Relaxed structures: GaCI

In GaCI, every I atom was replaced by Cl or Br. Each began in the structure of GaCI, and the atoms and the lattice relaxed within its symmetry.

GaCCl (P-3m1), relaxed in rev-vdW-DF2 (VASP):
{"group": "P-3m1", "cell": {"a": 3.316, "c": 9.752}, "sites": [["C", "2c", 0, 0, 0.0688], ["Cl", "2d", "1/3", "2/3", 0.3424], ["Ga", "2d", "1/3", "2/3", 0.8297]]}

GaCBr (P-3m1), held on the lattice of GaCI, relaxed in rev-vdW-DF2 (VASP):
{"group": "P-3m1", "cell": {"a": 3.532, "c": 11.05}, "sites": [["Br", "2d", "1/3", "2/3", 0.3118], ["C", "2c", 0, 0, 0.0604], ["Ga", "2d", "1/3", "2/3", 0.8509]]}
